Relaxed structures: Sr2Ge3Se8

Hydrostatic pressure was applied to Sr2Ge3Se8. The atoms and the lattice relaxed at each pressure.

Sr2Ge3Se8 (C2/m), unstable to distortion according to a learned potential, relaxed in r2SCAN (VASP):
{"group": "C2/m", "cell": {"a": 14.854, "b": 7.613, "c": 6.539, "beta": 108.03}, "sites": [["Ge", "2a", 0, 0, 0], ["Ge", "4h", 0, 0.2592, 0.5], ["Se", "4i", 0.1015, 0, 0.4009], ["Se", "4i", 0.1142, 0.5, 0.4766], ["Se", "8j", 0.098, 0.234, 0.8921], ["Sr", "4i", 0.2351, 0.5, 0.1653]]}

Sr2Ge3Se8 (C2/m), unstable to distortion according to a learned potential, relaxed in LDA (SIESTA):
{"group": "C2/m", "cell": {"a": 14.482, "b": 7.398, "c": 6.543, "beta": 106.91}, "sites": [["Ge", "2a", 0, 0, 0], ["Ge", "4h", 0, 0.2555, 0.5], ["Se", "4i", 0.1056, 0, 0.4004], ["Se", "4i", 0.1223, 0.5, 0.4882], ["Se", "8j", 0.0991, 0.2428, 0.8939], ["Sr", "4i", 0.2383, 0.5, 0.1702]]}

Sr2Ge3Se8 (C2/m), at 1 GPa, relaxed in r2SCAN (VASP):
{"group": "C2/m", "cell": {"a": 14.737, "b": 7.544, "c": 6.507, "beta": 107.9}, "sites": [["Ge", "2a", 0, 0, 0], ["Ge", "4h", 0, 0.2587, 0.5], ["Se", "4i", 0.1024, 0, 0.4007], ["Se", "4i", 0.1154, 0.5, 0.4774], ["Se", "8j", 0.098, 0.2357, 0.8926], ["Sr", "4i", 0.2359, 0.5, 0.1657]]}

Sr2Ge3Se8 (C2/m), at 1 GPa, relaxed in PBEsol (GPAW):
{"group": "C2/m", "cell": {"a": 14.576, "b": 7.395, "c": 6.485, "beta": 107.15}, "sites": [["Ge", "2a", 0, 0, 0], ["Ge", "4h", 0, 0.2556, 0.5], ["Se", "4i", 0.1037, 0, 0.4], ["Se", "4i", 0.1189, 0.5, 0.4836], ["Se", "8j", 0.0981, 0.2408, 0.8932], ["Sr", "4i", 0.2381, 0.5, 0.1694]]}

Sr2Ge3Se8 (C2/m), at 1 GPa, relaxed in LDA (SIESTA):
{"group": "C2/m", "cell": {"a": 14.388, "b": 7.328, "c": 6.514, "beta": 106.78}, "sites": [["Ge", "2a", 0, 0, 0], ["Ge", "4h", 0, 0.2553, 0.5], ["Se", "4i", 0.1065, 0, 0.3994], ["Se", "4i", 0.1235, 0.5, 0.4885], ["Se", "8j", 0.0989, 0.245, 0.8945], ["Sr", "4i", 0.2394, 0.5, 0.1712]]}

Sr2Ge3Se8 (C2/m), at 2 GPa, relaxed in r2SCAN (VASP):
{"group": "C2/m", "cell": {"a": 14.632, "b": 7.483, "c": 6.477, "beta": 107.8}, "sites": [["Ge", "2a", 0, 0, 0], ["Ge", "4h", 0, 0.2584, 0.5], ["Se", "4i", 0.1033, 0, 0.4004], ["Se", "4i", 0.1165, 0.5, 0.4781], ["Se", "8j", 0.0979, 0.2372, 0.8931], ["Sr", "4i", 0.2366, 0.5, 0.1662]]}

Sr2Ge3Se8 (C2/m), at 2 GPa, relaxed in PBEsol (GPAW):
{"group": "C2/m", "cell": {"a": 14.473, "b": 7.327, "c": 6.456, "beta": 107.0}, "sites": [["Ge", "2a", 0, 0, 0], ["Ge", "4h", 0, 0.2554, 0.5], ["Se", "4i", 0.1046, 0, 0.3992], ["Se", "4i", 0.1202, 0.5, 0.4844], ["Se", "8j", 0.0979, 0.243, 0.8937], ["Sr", "4i", 0.2391, 0.5, 0.1702]]}

Sr2Ge3Se8 (C2/m), at 2 GPa, relaxed in LDA (SIESTA):
{"group": "C2/m", "cell": {"a": 14.303, "b": 7.265, "c": 6.485, "beta": 106.64}, "sites": [["Ge", "2a", 0, 0, 0], ["Ge", "4h", 0, 0.2552, 0.5], ["Se", "4i", 0.1074, 0, 0.3985], ["Se", "4i", 0.1246, 0.5, 0.4889], ["Se", "8j", 0.0987, 0.2472, 0.8951], ["Sr", "4i", 0.2405, 0.5, 0.172]]}

Sr2Ge3Se8 (C2/m), at 4 GPa, relaxed in r2SCAN (VASP):
{"group": "C2/m", "cell": {"a": 14.447, "b": 7.372, "c": 6.424, "beta": 107.61}, "sites": [["Ge", "2a", 0, 0, 0], ["Ge", "4h", 0, 0.2579, 0.5], ["Se", "4i", 0.1048, 0, 0.3996], ["Se", "4i", 0.1184, 0.5, 0.4793], ["Se", "8j", 0.0978, 0.2399, 0.8938], ["Sr", "4i", 0.2378, 0.5, 0.1671]]}

Sr2Ge3Se8 (C2/m), at 4 GPa, relaxed in PBEsol (GPAW):
{"group": "C2/m", "cell": {"a": 14.293, "b": 7.205, "c": 6.402, "beta": 106.7}, "sites": [["Ge", "2a", 0, 0, 0], ["Ge", "4h", 0, 0.255, 0.5], ["Se", "4i", 0.1064, 0, 0.3975], ["Se", "4i", 0.1226, 0.5, 0.4859], ["Se", "8j", 0.0976, 0.2472, 0.8948], ["Sr", "4i", 0.2411, 0.5, 0.1716]]}

Sr2Ge3Se8 (C2/m), at 4 GPa, relaxed in LDA (SIESTA):
{"group": "C2/m", "cell": {"a": 14.161, "b": 7.153, "c": 6.426, "beta": 106.4}, "sites": [["Ge", "2a", 0, 0, 0], ["Ge", "4h", 0, 0.2551, 0.5], ["Se", "4i", 0.1089, 0, 0.3966], ["Se", "4i", 0.1265, 0.5, 0.4889], ["Se", "8j", 0.0984, 0.2513, 0.8966], ["Sr", "4i", 0.2427, 0.5, 0.1733]]}
